Relaxed structures: Mo3Ge

In Mo3Ge, one Ge atom in 8 was replaced by In or Sb. All runs used one cell of 32 atoms, in which the atoms and the lattice relaxed.

Mo3Ge (Pm-3n), relaxed in optPBE-vdW (VASP):
{"group": "Pm-3n", "cell": {"a": 4.975}, "sites": [["Ge", "2a", 0, 0, 0], ["Mo", "6d", 0, 0.25, 0.5]]}

Mo3Ge (Pm-3n), relaxed in HSE12s (our DFT code):
{"group": "Pm-3n", "cell": {"a": 4.899}, "sites": [["Ge", "2a", 0, 0, 0], ["Mo", "6d", 0, 0.25, 0.5]]}

In substituting for Ge in Mo3Ge (Pm-3n), 1 in 8, relaxed in r2SCAN (our DFT code):
{"group": "Im-3", "cell": {"a": 9.909}, "sites": [["Ge", "6b", 0, 0, 0.5], ["Ge", "8c", 0.25, 0.25, 0.25], ["In", "2a", 0, 0, 0], ["Mo", "24g", 0, 0.1267, 0.2551], ["Mo", "24g", 0, 0.3749, 0.2499]]}

In substituting for Ge in Mo3Ge (Pm-3n), 1 in 8, relaxed in PBEsol (our DFT code):
{"group": "Im-3", "cell": {"a": 9.855}, "sites": [["Ge", "6b", 0, 0, 0.5], ["Ge", "8c", 0.25, 0.25, 0.25], ["In", "2a", 0, 0, 0], ["Mo", "24g", 0, 0.1266, 0.2551], ["Mo", "24g", 0, 0.375, 0.2499]]}

In substituting for Ge in Mo3Ge (Pm-3n), 1 in 8, relaxed in optPBE-vdW (VASP):
{"group": "Im-3", "cell": {"a": 9.99}, "sites": [["Ge", "6b", 0, 0, 0.5], ["Ge", "8c", 0.25, 0.25, 0.25], ["In", "2a", 0, 0, 0], ["Mo", "24g", 0, 0.1266, 0.2553], ["Mo", "24g", 0, 0.3749, 0.2498]]}

In substituting for Ge in Mo3Ge (Pm-3n), 1 in 8, relaxed in HSE06 (our DFT code):
{"group": "Im-3", "cell": {"a": 9.859}, "sites": [["Ge", "6b", 0, 0, 0.5], ["Ge", "8c", 0.25, 0.25, 0.25], ["In", "2a", 0, 0, 0], ["Mo", "24g", 0, 0.1268, 0.2552], ["Mo", "24g", 0, 0.3748, 0.2499]]}

In substituting for Ge in Mo3Ge (Pm-3n), 1 in 8, relaxed in HSE12s (our DFT code):
{"group": "Im-3", "cell": {"a": 9.837}, "sites": [["Ge", "6b", 0, 0, 0.5], ["Ge", "8c", 0.25, 0.25, 0.25], ["In", "2a", 0, 0, 0], ["Mo", "24g", 0, 0.1268, 0.2552], ["Mo", "24g", 0, 0.3749, 0.25]]}

Sb substituting for Ge in Mo3Ge (Pm-3n), 1 in 8, relaxed in r2SCAN (our DFT code):
{"group": "Im-3", "cell": {"a": 9.91}, "sites": [["Ge", "6b", 0, 0, 0.5], ["Ge", "8c", 0.25, 0.25, 0.25], ["Mo", "24g", 0, 0.1267, 0.255], ["Mo", "24g", 0, 0.3752, 0.25], ["Sb", "2a", 0, 0, 0]]}

Sb substituting for Ge in Mo3Ge (Pm-3n), 1 in 8, relaxed in PBEsol (our DFT code):
{"group": "Im-3", "cell": {"a": 9.856}, "sites": [["Ge", "6b", 0, 0, 0.5], ["Ge", "8c", 0.25, 0.25, 0.25], ["Mo", "24g", 0, 0.1266, 0.2549], ["Mo", "24g", 0, 0.3752, 0.25], ["Sb", "2a", 0, 0, 0]]}

Sb substituting for Ge in Mo3Ge (Pm-3n), 1 in 8, relaxed in optPBE-vdW (VASP):
{"group": "Im-3", "cell": {"a": 9.992}, "sites": [["Ge", "6b", 0, 0, 0.5], ["Ge", "8c", 0.25, 0.25, 0.25], ["Mo", "24g", 0, 0.1267, 0.2553], ["Mo", "24g", 0, 0.3752, 0.25], ["Sb", "2a", 0, 0, 0]]}

Sb substituting for Ge in Mo3Ge (Pm-3n), 1 in 8, relaxed in HSE06 (our DFT code):
{"group": "Im-3", "cell": {"a": 9.861}, "sites": [["Ge", "6b", 0, 0, 0.5], ["Ge", "8c", 0.25, 0.25, 0.25], ["Mo", "24g", 0, 0.1266, 0.2548], ["Mo", "24g", 0, 0.3753, 0.25], ["Sb", "2a", 0, 0, 0]]}

Sb substituting for Ge in Mo3Ge (Pm-3n), 1 in 8, relaxed in HSE12s (our DFT code):
{"group": "Im-3", "cell": {"a": 9.839}, "sites": [["Ge", "6b", 0, 0, 0.5], ["Ge", "8c", 0.25, 0.25, 0.25], ["Mo", "24g", 0, 0.1265, 0.2548], ["Mo", "24g", 0, 0.3753, 0.2501], ["Sb", "2a", 0, 0, 0]]}
